Trigonal CoCu3Sn4 from first principles

The starting structure is that of SnCu (P6_3/mmc), with 1/4 of the Cu replaced by Co in one ordered arrangement.

We optimised the atoms and lattice with plane-wave PBEsol in Quantum ESPRESSO, keeping the symmetry. For comparison we relaxed it with the machine-learned potential SevenNet-l3i5.

Computing times, on virtual CPUs of a shared server
Method | k-points | One run
PBEsol (Quantum ESPRESSO) | 11×11×4 | 3.5 min on 8 CPUs
SevenNet-l3i5 | n/a | under 1 s on 1 CPU
One run is the wall time to compute the 8-atom cell from scratch, at fixed geometry with those k-points, plus any analysis of its bands, orbitals and charges, which differs between methods.

The density of states is a broadened average over interpolated bands, and can be 20% or more from the value at the Fermi level itself. The properties listed below are for a state with no moment on Co.

{"space_group": "P-3m1 (No. 164)", "abc_angstrom": [4.013, 4.013, 10.168], "angles": [90, 90, 120], "sites": [["Co", "1b", 0, 0, 0.5], ["Cu", "2c", 0, 0, 0.2536], ["Cu", "1a", 0, 0, 0], ["Sn", "2d", 0.6667, 0.3333, 0.1252], ["Sn", "2d", 0.3333, 0.6667, 0.3869]]}

At 0 K, SevenNet-l3i5 finds no imaginary vibration in a supercell of 32 atoms.

Property | Method and value
Formation energy (eV/atom) | PBEsol gives −0.061, SevenNet-l3i5 gives −0.015
Volume per atom (Å³) | PBEsol gives 17.72, SevenNet-l3i5 gives 18.58
Bulk modulus (GPa) | SevenNet-l3i5 gives 91
Density of states at E_F (states/eV per atom) | PBEsol gives 0.41

It has no band gap in PBEsol, and the states at the Fermi level are mainly Co d and Sn p.